Relaxed structures from a DFT study of Sn on Ba's site in BaTiO3 (P4mm)

They can include metastable forms and reference structures, such as a clean host or a free molecule. Learned potentials proposed many of the starting structures, and made any amorphous part.

A periodic cell (Ba11O36SnTi12, charge +2), relaxed in r2SCAN:
60
Lattice="-3.972 -7.944 -4.1134 3.972 -7.944 4.1134 -7.944 3.972 4.1134" pbc="T T T"
Ti -5.878 -6.013 -2.162
Ti -2.108 -9.798 -2.091
O -7.993 -5.946 -1.964
O -3.963 -5.928 -1.996
O -1.975 -3.945 -1.986
O -5.967 -7.903 -1.882
O -1.96 -7.914 -1.885
O -3.949 -9.932 -1.767
Ba -0.045 -11.974 -0.037
Ba -3.989 -7.906 0.032
Ba -7.985 -3.98 -0.037
Ba -3.98 -3.975 -0.007
O -2.029 -13.92 0.146
O -1.951 -9.931 0.125
O -5.956 -5.941 0.13
O -1.982 -5.945 0.122
O -10.374 -5.608 0.136
O -5.972 -1.976 0.102
O -1.52 -1.629 0.139
O -6.045 -9.938 0.161
Ti -6.052 -5.925 1.949
Ti -6 -1.997 1.93
Ti -1.995 -9.965 1.961
Ti -5.937 -9.901 1.998
Ti -2.031 -5.981 1.951
O -7.991 -5.931 2.012
O -1.935 -3.914 2.037
Ti -9.974 -2.027 1.951
O -3.879 -1.962 1.992
Ti -1.924 -1.91 2.008
O -1.982 -11.889 2.118
O -4.018 -9.967 2.089
O 0.037 -9.924 2.135
O -9.887 -7.959 2.057
O -6.049 -8.001 2.116
O -1.983 -7.948 2.107
O -3.956 -5.965 2.109
O 0.067 -6.003 2.082
O -5.954 -3.966 2.095
O -7.902 -1.977 2.121
O -5.953 0.02 2.121
O -7.941 -10.244 2.455
Ba -3.958 -3.962 3.972
Ba -3.977 -7.953 4.068
Ba 0.066 -7.975 4.068
O -6.021 -5.983 4.15
Ba 0.006 -3.986 4.101
Ba -7.944 -3.945 4.1
Ba -7.948 -0.005 4.09
Ba -3.995 0.016 4.082
O -1.928 -5.963 4.161
O -5.916 -9.95 4.264
O -5.861 -2.008 4.258
Ti -6.037 -6.047 5.96
Ti -1.892 -6.038 5.972
O -3.976 -5.939 6.115
Ti -6.009 -1.942 6.092
O -5.811 -4.04 6.279
O -2.133 -4.033 6.287
Sn -3.981 -4.311 7.387

A periodic cell (Ba11O36SnTi12), relaxed in r2SCAN:
60
Lattice="-3.972 -7.944 -4.1134 3.972 -7.944 4.1134 -7.944 3.972 4.1134" pbc="T T T"
Ti -5.952 -5.968 -2.162
O -1.968 -11.923 -1.992
O -3.956 -9.953 -1.958
O -5.977 -7.932 -1.959
O -1.947 -7.935 -1.955
O -7.944 -5.943 -1.996
O -3.956 -5.917 -1.966
O -1.964 -3.942 -1.996
Ba -0.023 -11.926 -0.019
Ba -3.989 -7.928 -0.029
Ba -0.013 -7.936 -0.004
Ba -7.977 -3.97 -0.016
Ba -3.996 -3.962 -0.004
Ba -0.027 -3.947 -0.019
O -2.004 -13.879 0.129
O -5.966 -9.924 0.147
O -1.991 -9.925 0.138
O -9.914 -5.969 0.126
O -5.962 -5.955 0.141
O -1.986 -5.954 0.129
O -5.96 -1.977 0.128
O -1.996 -1.985 0.12
Ti -10.015 -5.908 1.945
Ti -10.003 -2.039 1.947
Ti -2.006 -1.929 1.946
Ti -5.953 -9.895 1.985
Ti -2.01 -9.918 1.976
Ti -6.022 -5.939 1.981
Ti -2.042 -5.931 1.969
Ti -6.01 -1.984 1.975
O -1.979 -11.911 2.129
O -3.98 -9.942 2.122
O 0.017 -9.911 2.114
O -5.967 -7.954 2.131
O -1.987 -7.955 2.13
O -3.955 -5.963 2.122
O 0.026 -5.976 2.117
O -7.923 -5.949 2.126
O -5.945 -3.966 2.123
O -1.973 -3.983 2.121
O -7.918 -1.98 2.119
O -3.945 -1.974 2.113
O -5.962 0.018 2.126
O -6.014 -11.916 2.179
O -7.935 -9.996 2.184
O 2.068 -7.934 2.19
Ba -3.983 -7.936 4.107
Ba 0.003 -7.938 4.092
Ba -3.979 -3.956 4.07
Ba -0.017 -3.963 4.103
Ba -3.988 0.006 4.104
O -5.939 -9.906 4.243
O -5.95 -5.942 4.238
O -5.949 -1.984 4.238
O -1.987 -5.95 4.252
Ti -6.004 -6.001 6.083
Ti -1.972 -5.975 6.095
Ti -6.016 -1.937 6.082
O -3.961 -5.883 6.289
Sn -4.019 -3.965 7.688

A periodic cell (Ba11O36SnTi12, charge +1, atomic moments summing to 0.8 μB), relaxed in r2SCAN:
60
Lattice="-3.972 -7.944 -4.1134 3.972 -7.944 4.1134 -7.944 3.972 4.1134" pbc="T T T"
Ti -5.891 -6.035 -2.189
O -1.958 -11.932 -2.005
O -3.949 -9.949 -1.97
O -5.975 -7.92 -1.97
O -1.949 -7.938 -1.974
O -7.958 -5.932 -2.01
O -3.957 -5.923 -1.984
O -1.957 -3.95 -2.011
Ba -3.98 -7.941 -0.049
Ba -7.965 -3.984 -0.023
Ba -3.987 -3.982 -0.016
O -1.985 -13.9 0.112
O -1.989 -9.925 0.129
O -9.935 -5.955 0.111
O -5.96 -5.962 0.126
O -1.983 -5.961 0.113
O -5.959 -1.977 0.116
O -1.968 -1.972 0.095
O -5.968 -9.939 0.158
Ti -2.044 -5.991 1.948
Ti -10.024 -5.896 1.925
Ti -9.98 -2.053 1.925
Ti -1.992 -1.983 1.915
Ti -2.005 -9.969 1.959
Ti -5.915 -9.865 1.979
Ti -6.027 -5.94 1.957
Ti -6.001 -2.006 1.952
O -1.974 -11.886 2.11
O -3.986 -9.951 2.113
O 0.027 -9.903 2.104
O -5.978 -7.966 2.12
O -1.985 -7.932 2.119
O -7.918 -5.955 2.107
O -3.95 -5.964 2.105
O 0.036 -5.982 2.106
O -5.945 -3.965 2.103
O -1.963 -3.954 2.097
O -7.919 -1.984 2.104
O -3.942 -1.967 2.09
O -5.972 0.024 2.111
O -6.083 -11.917 2.238
O -7.932 -10.062 2.238
O 2.124 -7.941 2.226
Ba -3.967 -3.962 4.003
Ba -7.965 -7.962 4.083
Ba 0.022 -7.956 4.083
Ba -3.972 -7.936 4.097
Ba -7.952 -3.974 4.092
Ba -0.009 -3.975 4.085
Ba -7.966 0.013 4.085
Ba -3.982 -0.004 4.091
O -5.947 -9.925 4.23
O -5.941 -5.943 4.239
O -1.989 -5.94 4.247
O -5.937 -1.997 4.239
Ti -6.025 -6.039 6.075
Ti -1.906 -6.022 6.079
Ti -6.037 -1.912 6.077
O -3.968 -5.832 6.332
Sn -3.984 -3.991 7.418

A periodic cell (Ba11O36SnTi12, charge +2), relaxed in r2SCAN:
60
Lattice="-3.972 -7.944 -4.1134 3.972 -7.944 4.1134 -7.944 3.972 4.1134" pbc="T T T"
O -1.944 -7.93 -2.008
Ti -5.882 -5.989 -2.039
O -3.898 -9.958 -1.946
O -3.906 -5.915 -1.947
O -5.908 -7.943 -1.808
Ba -3.93 -7.938 -0.002
Ba -7.939 -3.983 -0.043
Ba -3.971 -3.945 -0.021
O -5.956 -9.963 0.105
O -1.944 -9.941 0.105
O -9.921 -5.935 0.095
O -5.931 -5.936 0.054
O -1.945 -5.937 0.088
O -5.944 -1.989 0.068
O -1.72 -1.564 0.109
Ti -1.981 -9.898 1.929
Ti -6.021 -6.016 1.941
Ti -10.006 -5.873 1.905
Ti -2.032 -5.889 1.909
Ti -9.98 -2.057 1.897
Ti -6.035 -2.017 1.921
O -1.966 -12.001 2.012
Ti -5.887 -10.011 1.967
O 1.898 -7.939 2.003
O -1.959 -3.933 2.014
O -3.866 -1.925 2.02
Ti -1.97 -1.859 2.046
O -3.922 1.952 2.037
O -5.844 -11.891 2.113
O 0.032 -9.971 2.085
O -3.952 -9.926 2.084
O -9.855 -8.003 2.1
O -5.994 -7.958 2.06
O -1.945 -7.971 2.079
O -3.932 -5.963 2.064
O -7.891 -5.943 2.067
O 0.033 -5.925 2.096
O -5.923 -3.923 2.077
O -7.915 -1.968 2.058
O -9.851 0.079 2.089
O -6.013 0.09 2.07
Ba -7.966 -8.029 4.044
Ba -3.955 -7.949 4.041
Ba -7.958 -3.958 4.041
Ba -3.957 -3.959 3.981
Ba -7.97 0.108 4.043
Ba -0.065 -7.929 4.083
O -5.942 -5.982 4.133
Ba 0.026 -3.978 4.066
O -5.944 -1.936 4.133
Ba -3.993 0.017 4.072
O -5.956 -9.925 4.195
O 2.262 -6.374 4.241
O -2.004 -5.907 4.226
Ti -6.061 -6.03 5.942
Ti -6.073 -1.899 5.94
Ti -1.913 -5.943 6.066
O -3.973 -5.602 6.341
O -3.983 -2.308 6.335
Sn -4.549 -3.961 7.503

A periodic cell (Ba25O78SnTi26, charge +2), relaxed in r2SCAN:
130
Lattice="11.9159 3.972 0 0 11.9159 -4.1134 3.972 0 12.3402" pbc="T T T"
Ti 5.918 9.942 -2.172
Ti 9.918 10.009 -2.171
O 1.974 7.962 -2.09
O 3.939 9.944 -2.104
Ti 1.861 10.075 -2.079
O 9.975 11.934 -2.089
O 8.067 13.913 -2.119
Ti 9.988 14.031 -2.09
O 0.022 5.953 -2.016
O 5.966 7.932 -2.014
O 7.985 9.912 -2.021
O 5.992 11.906 -2.019
O 2.009 11.948 -1.878
O 11.93 13.907 -1.78
Ba 7.955 7.942 -0.051
Ba 3.964 7.954 -0.056
Ba 7.959 11.924 -0.061
Ba 3.965 3.97 -0.026
Ba 7.974 3.959 -0.032
Ba 11.917 7.909 -0.021
Ba 3.991 11.924 -0.029
Ba 11.913 11.901 -0.001
O 2.031 1.943 0.146
O 5.955 1.978 0.091
O 5.975 5.947 0.08
O 9.901 5.916 0.136
O 1.988 5.96 0.08
O 2.014 9.932 0.086
O 5.95 9.927 0.069
O 9.944 9.938 0.078
O 9.906 13.914 0.095
Ti 1.919 1.968 1.942
Ti 5.909 1.994 1.93
Ti 2.002 5.934 1.926
Ti 6 5.948 1.918
Ti 9.974 5.921 1.931
Ti 1.987 9.906 1.933
Ti 5.976 9.9 1.912
Ti 9.934 9.895 1.919
Ti 9.932 13.894 1.944
O 4.024 1.979 2.108
O 1.996 3.971 2.093
O 5.981 3.963 2.088
O 3.969 5.954 2.079
O 7.932 5.958 2.102
O 11.923 5.987 2.124
O 5.963 7.941 2.065
O 1.989 7.95 2.079
O 9.936 7.958 2.084
O 3.982 9.929 2.084
O 7.951 9.929 2.059
O 11.92 9.927 2.095
O 5.973 11.926 2.072
O 9.925 11.933 2.091
O 11.913 13.909 2.076
O 9.929 4.017 2.232
Ba 3.983 7.913 4.039
Ba 7.986 7.911 4.043
Ba 3.983 11.907 3.978
Ba 7.962 11.912 4.049
Ba 11.894 11.873 4.04
Ba 3.981 3.966 4.06
Ba 7.936 3.985 4.092
Ba 11.918 7.954 4.084
O 6.008 9.906 4.149
O 1.988 2.017 4.245
O 6.001 1.993 4.206
Ba 11.912 4.021 4.155
O 5.956 5.972 4.239
O 9.912 9.928 4.242
O 13.911 9.94 4.239
O 9.942 13.896 4.239
O 13.862 13.881 4.153
O 9.94 5.985 4.267
Ti 5.971 1.957 6.039
Ti 6.053 9.85 5.96
Ti 13.824 13.819 5.96
Ti 5.973 5.911 6.068
Ti 13.91 5.941 6.067
Ti 9.925 5.963 6.094
O 3.969 9.95 6.115
Ti 9.989 9.921 6.078
Ti 13.936 9.88 6.073
Ti 9.914 13.884 6.072
O 3.989 2.005 6.196
O 7.936 2.002 6.237
O 5.957 3.994 6.22
O 9.93 3.979 6.232
O 13.908 3.982 6.205
O 3.967 5.978 6.225
O 7.939 5.976 6.227
O 5.956 7.983 6.248
O 9.921 7.965 6.244
O 13.907 7.974 6.234
O 11.904 9.944 6.216
O 7.902 9.953 6.248
O 9.933 11.929 6.225
O 13.902 11.959 6.248
O 11.947 13.918 6.236
O 11.935 5.98 6.255
O 5.819 11.838 6.278
Sn 3.973 11.577 7.394
Ba 3.977 3.984 8.193
Ba 7.933 3.97 8.199
Ba 11.902 3.991 8.184
Ba 7.948 7.943 8.208
Ba 11.921 7.936 8.218
Ba 3.967 7.963 8.185
Ba 7.906 11.906 8.203
Ba 11.904 11.915 8.211
O 5.961 5.946 8.346
O 9.917 5.961 8.345
O 9.945 9.939 8.329
O 13.907 9.924 8.333
O 5.897 1.949 8.391
O 13.987 5.927 8.383
O 5.508 10.295 8.366
O 14.361 14.273 8.366
Ti 5.992 2.013 10.221
Ti 9.87 5.95 10.19
Ti 5.906 6.048 10.181
Ti 13.86 5.985 10.218
O 7.916 1.932 10.323
O 5.887 3.877 10.347
O 9.919 3.955 10.332
O 7.95 5.936 10.333
O 11.97 5.903 10.32
O 13.989 7.868 10.338
O 14.043 3.899 10.387
O 3.981 1.653 10.689

A periodic cell (Ba25O78SnTi26), relaxed in r2SCAN:
130
Lattice="11.9159 3.972 0 0 11.9159 -4.1134 3.972 0 12.3402" pbc="T T T"
Ti 5.907 9.934 -2.154
Ti 1.907 9.979 -2.183
Ti 9.896 9.979 -2.158
Ti 9.93 13.956 -2.187
O 1.977 7.931 -2.001
O 5.954 7.932 -2
O 3.978 9.925 -2.003
O 7.948 9.919 -2.006
O 11.913 9.921 -2.001
O 2.009 11.914 -1.969
O 5.958 11.912 -2.003
O 9.926 11.901 -2.008
O 7.946 13.9 -2.008
O 11.908 13.868 -1.97
Ba 3.96 3.972 -0.015
Ba 7.944 3.975 -0.027
Ba 7.929 7.949 -0.025
Ba 11.903 7.928 -0.029
Ba 3.951 7.951 -0.027
Ba 3.962 11.915 -0.029
Ba 7.937 11.925 -0.033
Ba 11.899 11.915 -0.016
O 1.998 2.001 0.116
O 5.95 1.984 0.108
O 1.976 5.955 0.108
O 5.949 5.96 0.111
O 9.904 5.976 0.109
O 1.973 9.932 0.122
O 5.951 9.932 0.114
O 9.919 9.929 0.112
O 9.921 13.906 0.129
Ti 1.925 1.94 1.925
Ti 1.979 5.926 1.95
Ti 9.952 5.919 1.92
Ti 5.929 1.982 1.951
Ti 5.963 5.955 1.953
Ti 1.969 9.911 1.953
Ti 5.947 9.922 1.952
Ti 9.92 9.909 1.951
Ti 9.917 13.895 1.958
O 3.978 1.981 2.106
O 1.979 3.979 2.107
O 5.951 3.975 2.107
O 9.896 3.977 2.139
O 3.965 5.962 2.107
O 7.935 5.962 2.105
O 11.912 5.99 2.138
O 5.951 7.948 2.11
O 1.976 7.95 2.111
O 9.922 7.952 2.107
O 3.968 9.934 2.106
O 7.935 9.933 2.11
O 11.909 9.933 2.108
O 5.952 11.921 2.108
O 9.917 11.922 2.114
O 11.907 13.908 2.117
Ba 3.955 3.958 4.072
Ba 7.931 3.97 4.085
Ba 11.9 3.97 4.075
Ba 3.963 7.936 4.076
Ba 7.947 7.93 4.077
Ba 11.906 7.94 4.084
Ba 3.961 11.912 4.053
Ba 7.941 11.913 4.08
Ba 11.903 11.905 4.075
O 1.973 1.985 4.24
O 5.95 1.988 4.231
O 5.946 5.959 4.235
O 9.922 5.959 4.247
O 5.946 9.935 4.235
O 9.922 9.93 4.238
O 13.894 9.929 4.235
O 9.92 13.902 4.239
O 13.9 13.908 4.237
Ti 5.946 1.976 6.068
Ti 5.946 5.938 6.072
Ti 9.919 5.949 6.076
Ti 13.886 5.938 6.069
Ti 5.986 9.896 6.071
Ti 9.94 9.926 6.077
Ti 13.9 9.897 6.073
Ti 9.912 13.899 6.076
Ti 13.861 13.862 6.075
O 3.965 1.993 6.223
O 7.931 1.995 6.23
O 5.945 3.98 6.227
O 9.92 3.98 6.235
O 13.891 3.979 6.224
O 3.963 5.963 6.225
O 7.927 5.969 6.229
O 11.907 5.967 6.232
O 5.933 7.959 6.221
O 9.917 7.957 6.232
O 13.891 7.956 6.229
O 7.925 9.949 6.22
O 11.909 9.941 6.224
O 9.927 11.922 6.229
O 13.906 11.933 6.221
O 11.919 13.915 6.218
O 3.969 10.004 6.283
O 5.878 11.911 6.287
Sn 3.956 11.91 7.652
Ba 3.957 3.979 8.204
Ba 7.93 3.979 8.2
Ba 11.901 3.971 8.2
Ba 7.929 7.944 8.207
Ba 3.956 7.967 8.198
Ba 11.896 7.951 8.206
Ba 7.912 11.914 8.204
Ba 11.894 11.913 8.211
O 13.9 5.95 8.348
O 5.943 5.96 8.347
O 5.967 9.908 8.348
O 9.916 9.929 8.342
O 13.893 9.932 8.338
O 13.873 13.885 8.339
O 5.942 1.977 8.351
O 9.918 5.956 8.353
Ti 5.97 2.026 10.189
Ti 5.914 6.006 10.19
Ti 9.882 5.959 10.193
Ti 13.849 6.001 10.188
O 7.929 1.965 10.333
O 5.936 3.946 10.334
O 9.914 3.963 10.344
O 7.937 5.947 10.339
O 11.922 5.934 10.332
O 13.911 7.92 10.333
O 3.97 1.902 10.399
O 13.977 3.967 10.405

A periodic cell (Ba25O78SnTi26, charge +1, atomic moments summing to 0.8 μB), relaxed in r2SCAN:
130
Lattice="11.9159 3.972 0 0 11.9159 -4.1134 3.972 0 12.3402" pbc="T T T"
Ti 1.91 9.993 -2.18
Ti 9.903 9.987 -2.154
Ti 9.946 13.957 -2.187
Ti 5.913 9.926 -2.15
O 1.986 7.918 -2.005
O 5.968 7.917 -1.995
O 3.99 9.916 -2.005
O 7.969 9.904 -2.004
O 11.93 9.91 -1.998
O 2.01 11.906 -1.97
O 5.971 11.899 -2.001
O 9.941 11.892 -2.008
O 7.96 13.893 -2.007
O 11.92 13.866 -1.972
Ba 3.974 3.966 -0.002
Ba 7.953 3.965 -0.015
Ba 3.963 7.941 -0.022
Ba 7.94 7.939 -0.015
Ba 11.914 7.921 -0.018
Ba 3.971 11.902 -0.031
Ba 7.951 11.912 -0.032
Ba 11.908 11.904 -0.01
O 1.988 1.977 0.118
O 5.96 1.975 0.11
O 1.988 5.946 0.109
O 5.96 5.949 0.113
O 9.931 5.951 0.118
O 1.981 9.921 0.121
O 5.964 9.919 0.114
O 9.932 9.919 0.111
O 9.934 13.897 0.131
Ti 1.936 1.937 1.928
Ti 1.992 5.918 1.95
Ti 9.974 5.902 1.926
Ti 1.98 9.893 1.949
Ti 5.963 9.904 1.949
Ti 9.933 9.889 1.95
Ti 5.944 1.973 1.952
Ti 5.981 5.94 1.955
Ti 9.931 13.875 1.957
O 3.985 1.97 2.103
O 1.986 3.969 2.106
O 5.961 3.964 2.109
O 9.913 3.967 2.139
O 7.943 5.947 2.105
O 3.97 5.954 2.111
O 11.92 5.973 2.139
O 1.986 7.946 2.115
O 5.962 7.94 2.113
O 9.935 7.947 2.105
O 3.978 9.924 2.105
O 7.943 9.924 2.113
O 11.917 9.926 2.11
O 5.962 11.916 2.104
O 9.926 11.92 2.116
O 11.919 13.901 2.123
Ba 3.971 11.904 4.008
Ba 3.969 3.943 4.069
Ba 7.946 3.955 4.088
Ba 11.91 3.961 4.088
Ba 3.977 7.917 4.072
Ba 7.968 7.915 4.07
Ba 11.915 7.931 4.085
Ba 7.958 11.895 4.073
Ba 11.912 11.886 4.069
O 1.982 1.978 4.24
O 5.962 1.977 4.231
O 5.957 5.948 4.24
O 9.933 5.95 4.249
O 5.946 9.936 4.247
O 9.931 9.924 4.245
O 13.904 9.92 4.246
O 9.93 13.893 4.249
O 13.917 13.907 4.254
Ti 5.959 1.952 6.063
Ti 5.962 5.898 6.075
Ti 9.934 5.936 6.077
Ti 13.895 5.919 6.067
Ti 6.03 9.849 6.078
Ti 9.976 9.917 6.081
Ti 13.926 9.867 6.081
Ti 13.841 13.818 6.083
Ti 9.93 13.889 6.08
O 3.975 1.991 6.222
O 7.937 1.99 6.233
O 5.955 3.979 6.23
O 9.931 3.979 6.238
O 13.9 3.976 6.222
O 3.968 5.955 6.232
O 7.932 5.969 6.23
O 11.918 5.966 6.236
O 5.93 7.966 6.226
O 9.921 7.957 6.235
O 13.9 7.954 6.235
O 11.914 9.94 6.23
O 7.917 9.957 6.225
O 9.939 11.92 6.235
O 13.926 11.938 6.228
O 11.933 13.919 6.222
O 3.968 10.048 6.345
O 5.829 11.903 6.352
Sn 3.971 11.912 7.421
Ba 3.968 3.97 8.207
Ba 7.95 3.977 8.191
Ba 11.906 3.968 8.195
Ba 7.943 7.937 8.213
Ba 11.897 7.943 8.207
Ba 3.965 7.96 8.206
Ba 7.926 11.906 8.215
Ba 11.903 11.908 8.226
O 9.927 9.921 8.345
O 13.904 9.924 8.342
O 13.896 13.892 8.342
O 5.947 1.959 8.363
O 9.926 5.949 8.358
O 13.916 5.934 8.36
O 5.955 5.951 8.351
O 5.957 9.919 8.351
Ti 6.02 2.053 10.194
Ti 5.915 6.021 10.193
Ti 9.87 5.952 10.198
Ti 13.823 6.024 10.194
O 7.929 1.945 10.336
O 5.938 3.921 10.339
O 9.92 3.948 10.349
O 7.951 5.931 10.342
O 11.942 5.914 10.339
O 13.932 7.902 10.337
O 3.976 1.848 10.457
O 14.029 3.961 10.465

A periodic cell (Ba11O36SnTi12, charge +2), relaxed in r2SCAN:
60
Lattice="-3.972 -7.944 -4.1134 3.972 -7.944 4.1134 -7.944 3.972 4.1134" pbc="T T T"
Sn -3.942 -7.626 -3.244
O -5.793 -7.902 -2.134
O -2.119 -7.895 -2.122
O -2.014 -11.924 -2.009
O -3.954 -5.997 -1.966
Ti -1.918 -10.002 -1.94
Ti -6.031 -5.903 -1.823
Ti -1.889 -5.892 -1.813
O -2.068 -9.932 -0.105
O -2.007 -1.989 -0.122
Ba -7.938 -7.951 0.048
Ba 0.027 -7.991 0.043
O -6.002 -5.977 -0.012
O -1.905 -5.952 -0.002
Ba -3.936 -11.956 0.066
Ba 0.034 -11.932 0.057
Ba -7.997 -3.958 0.078
Ba -3.945 -3.98 0.074
Ba -3.966 -7.973 0.169
O 0.013 -1.693 1.698
O -1.978 -11.959 2.027
O -0.037 -9.961 2.028
O -3.985 -5.977 2.037
O -5.946 -4.005 2.039
O -1.879 -3.932 2.036
O -7.966 -2.017 2.014
O -5.943 -0.062 2.027
Ti -5.981 -9.991 2.135
O -6 -8.057 2.114
O -1.979 -7.971 2.05
O 0.049 -6.007 2.136
O -8 -5.938 2.07
O -3.907 -1.973 2.06
O -4.063 -9.982 2.159
Ti -1.908 -9.943 2.213
Ti 2.073 -9.912 2.191
Ti -1.855 -6.022 2.196
Ti -5.888 -5.92 2.193
Ti -1.985 -2.04 2.154
Ti -5.931 -1.949 2.181
O -6.409 -10.311 4.002
O -1.956 -9.965 4.044
O 2.447 -6.329 4.016
O -5.945 -5.995 4.028
O -1.971 -6.001 4.016
O -5.978 -2.007 4.017
O -1.882 -2 3.995
O -5.895 1.982 4.008
Ba -3.944 -7.955 4.149
Ba -3.933 -4.027 4.113
Ba 0.069 -7.962 4.179
Ba -7.869 0.04 4.186
O -3.99 -2.016 5.915
O -1.962 -4.054 6.035
O -5.967 -4.025 6.037
O -5.952 -7.991 6.138
O -3.964 -6.014 6.144
O 0.064 -5.998 6.117
Ti -5.798 -2.144 6.243
Ti -2.032 -5.899 6.311

A periodic cell (Ba25O78SnTi26, charge +2), relaxed in r2SCAN:
130
Lattice="11.9159 3.972 0 0 11.9159 -4.1134 3.972 0 12.3402" pbc="T T T"
O 11.905 14.24 -2.334
Ti 10.006 9.843 -2.06
O 5.949 7.911 -1.96
O 1.902 8.016 -1.988
O 3.912 9.991 -1.979
Ti 6.034 9.998 -1.973
O 1.866 11.981 -2.008
O 5.984 11.957 -1.952
O 10.02 12.036 -1.981
O 7.993 13.973 -1.981
Ti 2.028 9.923 -1.894
O 11.902 9.936 -1.905
O 7.962 9.961 -1.944
Ti 9.909 13.892 -1.887
O 1.503 1.581 -0.008
Ba 3.961 3.981 0.047
O 10.332 5.648 -0.021
O 5.969 9.921 0.001
O 1.898 9.96 -0.043
O 9.991 13.956 0
O 5.982 2.014 0.143
Ba 8.009 4.004 0.09
O 5.938 5.933 0.094
Ba 11.943 7.917 0.097
Ba 3.962 7.995 0.06
Ba 7.949 7.984 0.08
Ba 3.991 11.914 0.1
Ba 7.941 11.932 0.071
Ba 11.92 11.926 0.097
O 1.995 5.972 0.162
O 9.948 9.952 0.168
Sn 11.952 4.332 0.924
Ti 5.978 2.042 2.006
O 10.085 4.059 2.041
Ti 1.94 6.02 2.014
Ti 9.901 9.994 2.024
O 3.959 1.981 2.099
O 2.001 3.937 2.108
O 7.989 5.935 2.101
Ti 5.892 6.009 2.073
O 1.998 7.918 2.129
O 5.975 7.879 2.087
O 9.952 7.92 2.129
O 3.96 9.916 2.056
O 7.986 9.917 2.124
O 5.97 11.896 2.097
O 7.986 13.888 2.128
O 11.905 13.89 2.144
O 13.909 15.869 2.117
O 5.964 3.952 2.16
O 4.006 5.941 2.161
O 11.926 5.945 2.234
O 11.954 9.917 2.175
Ti 5.925 9.986 2.157
O 9.953 11.904 2.153
Ti 9.913 13.962 2.216
Ti 1.974 9.979 2.253
Ti 2.063 2.07 2.36
Ti 9.842 6.053 2.369
O 5.947 9.898 4.005
O 13.904 13.89 4.087
O 2.033 2.02 4.179
Ba 3.997 4.02 4.208
Ba 7.93 3.99 4.226
O 5.983 5.973 4.248
O 9.883 5.977 4.189
Ba 3.977 7.974 4.177
Ba 7.905 8.022 4.225
Ba 11.901 7.995 4.243
Ba 3.999 11.899 4.163
Ba 7.934 11.905 4.165
Ba 11.925 11.925 4.192
O 9.904 13.9 4.216
O 5.965 2.011 4.275
Ba 11.918 4.001 4.343
O 9.947 9.934 4.327
O 13.918 9.929 4.291
Ti 5.936 2.036 6.139
Ti 13.88 9.985 6.138
O 5.978 11.86 6.109
Ti 5.939 6.029 6.152
O 11.921 5.964 6.244
O 3.972 9.902 6.198
Ti 9.895 10.005 6.207
Ti 9.993 13.948 6.188
O 11.853 13.91 6.229
O 3.999 1.983 6.265
O 9.93 3.933 6.277
O 5.986 3.964 6.271
O 4.017 5.964 6.274
O 7.963 5.961 6.295
O 5.971 7.937 6.268
O 9.938 7.924 6.301
O 13.921 7.939 6.268
O 7.945 9.926 6.264
O 11.953 9.938 6.307
O 9.916 11.929 6.287
O 13.909 11.913 6.259
Ti 9.896 6.046 6.415
Ti 13.884 6.02 6.387
Ti 5.931 10.006 6.419
Ti 14.005 13.955 6.382
O 13.872 5.964 8.236
O 5.971 9.987 8.223
O 13.868 13.949 8.188
Ba 4.003 3.982 8.264
Ba 7.923 3.983 8.319
Ba 11.924 4.003 8.339
O 9.939 5.958 8.303
Ba 3.98 7.974 8.312
Ba 7.954 7.983 8.347
Ba 11.92 7.98 8.348
Ba 7.92 11.936 8.323
Ba 11.931 11.91 8.298
O 5.999 1.984 8.372
O 5.953 5.956 8.42
O 9.931 9.947 8.398
O 13.934 9.922 8.439
O 3.938 2.003 10.133
O 13.876 3.95 10.224
Ti 5.967 1.908 10.258
Ti 5.988 5.913 10.274
O 5.929 3.969 10.443
O 9.892 3.953 10.37
O 11.881 5.946 10.432
Ti 14.077 5.856 10.429
O 7.906 5.977 10.4
Ti 9.99 6.007 10.445
O 13.91 7.927 10.44
O 7.862 1.978 10.463

A periodic cell (Ba11O36SnTi12, charge +2), relaxed in HSE06:
60
Lattice="-3.972 -7.944 -4.1134 3.972 -7.944 4.1134 -7.944 3.972 4.1134" pbc="T T T"
Ti -5.887 -6.046 -2.165
Ti -2.169 -9.736 -2.125
O -8.011 -5.939 -1.953
O -3.967 -5.909 -1.981
O -1.975 -3.95 -1.982
O -5.957 -7.877 -1.857
O -1.965 -7.908 -1.862
O -3.911 -9.903 -1.717
Ba -0.068 -11.987 -0.053
Ba -8.003 -3.973 -0.06
Ba -0.018 -7.909 -0.004
Ba -4.004 -3.987 -0.005
Ba -4.002 -7.894 0.055
O -1.976 -5.94 0.137
O -5.979 -1.974 0.136
O -2.047 -13.916 0.188
O -6.06 -9.943 0.189
O -1.939 -9.936 0.167
O -5.955 -5.937 0.162
O -10.403 -5.594 0.159
O -1.484 -1.611 0.169
Ti -1.991 -9.993 1.948
Ti -2.049 -6.013 1.943
Ti -6.125 -5.893 1.945
Ti -6.06 -1.989 1.927
Ti -5.941 -9.889 1.977
O -9.866 -7.995 2.047
O -7.967 -5.917 2.009
O -1.895 -3.874 2.029
Ti -10.024 -2.005 1.95
O -3.803 -1.951 1.968
Ti -1.943 -1.933 1.971
O -1.986 -11.865 2.134
O -4.031 -9.97 2.095
O 0.05 -9.93 2.14
O -6.062 -8.025 2.122
O -1.975 -7.934 2.111
O -3.897 -5.954 2.123
O 0.112 -6.013 2.071
O -5.941 -3.968 2.106
O -7.877 -1.979 2.137
O -5.941 0.019 2.122
O -7.94 -10.273 2.488
Ba -3.95 -3.965 3.944
Ba -3.982 -7.956 4.045
Ba 0.077 -7.984 4.038
O -6.035 -6.002 4.144
Ba 0.019 -3.984 4.076
Ba -7.961 -0.001 4.08
Ba -3.99 0.026 4.055
O -1.898 -5.965 4.165
O -5.829 -2.016 4.249
O -5.905 -9.943 4.312
Ti -6.051 -6.061 5.926
Ti -1.881 -6.047 5.945
O -3.975 -5.968 6.102
Ti -6.003 -1.921 6.053
O -5.799 -4.081 6.26
O -2.145 -4.062 6.287
Sn -3.988 -4.332 7.325
